Relaxed structures: TiCo4Au

In TiCo4Au, a fraction x of the Ti atoms was replaced by Sc. Every composition used one cell of 24 atoms with 4 of these sites, and the atoms and the lattice relaxed.

TiCo4Au (F-43m), spin-polarized, relaxed in r2SCAN (VASP) (doubtful):
{"group": "F-43m", "cell": {"a": 6.727}, "sites": [["Au", "4d", 0.25, 0.25, 0.75], ["Co", "16e", 0.1259, 0.1259, 0.3741], ["Ti", "4a", 0, 0, 0]]}

TiCo4Au (F-43m), spin-polarized, relaxed in PBEsol (GPAW):
{"group": "F-43m", "cell": {"a": 6.653}, "sites": [["Au", "4d", 0.25, 0.25, 0.75], ["Co", "16e", 0.125, 0.125, 0.375], ["Ti", "4a", 0, 0, 0]]}

ScTi3Co16Au4 (P-43m), spin-polarized, relaxed in PBEsol (GPAW):
{"group": "P-43m", "cell": {"a": 6.683}, "sites": [["Au", "4e", 0.2504, 0.2504, 0.7496], ["Co", "4e", 0.3752, 0.3752, 0.3752], ["Co", "12i", 0.1269, 0.1269, 0.379], ["Sc", "1a", 0, 0, 0], ["Ti", "3c", 0, 0.5, 0.5]]}

ScTiCo8Au2 (P-4m2), spin-polarized, relaxed in r2SCAN (VASP) (doubtful):
{"group": "P-4m2", "cell": {"a": 4.8, "c": 6.781}, "sites": [["Au", "2g", 0, 0.5, 0.7496], ["Co", "4j", 0, 0.2565, 0.3784], ["Co", "4k", 0.2553, 0.5, 0.1306], ["Sc", "1a", 0, 0, 0], ["Ti", "1c", 0.5, 0.5, 0.5]]}

ScTiCo8Au2 (P-4m2), spin-polarized, relaxed in PBEsol (GPAW):
{"group": "P-4m2", "cell": {"a": 4.747, "c": 6.709}, "sites": [["Au", "2g", 0, 0.5, 0.7488], ["Co", "4j", 0, 0.2531, 0.3789], ["Co", "4k", 0.2544, 0.5, 0.1289], ["Sc", "1a", 0, 0, 0], ["Ti", "1c", 0.5, 0.5, 0.5]]}

Sc3TiCo16Au4 (P-43m), spin-polarized, relaxed in PBEsol (GPAW):
{"group": "P-43m", "cell": {"a": 6.74}, "sites": [["Au", "4e", 0.2508, 0.2508, 0.2508], ["Co", "4e", 0.1247, 0.1247, 0.8753], ["Co", "12i", 0.1284, 0.3772, 0.6228], ["Sc", "3d", 0, 0, 0.5], ["Ti", "1b", 0.5, 0.5, 0.5]]}

ScCo4Au (F-43m), spin-polarized, relaxed in PBEsol (GPAW):
{"group": "F-43m", "cell": {"a": 6.768}, "sites": [["Au", "4d", 0.25, 0.25, 0.75], ["Co", "16e", 0.1246, 0.1246, 0.3754], ["Sc", "4a", 0, 0, 0]]}
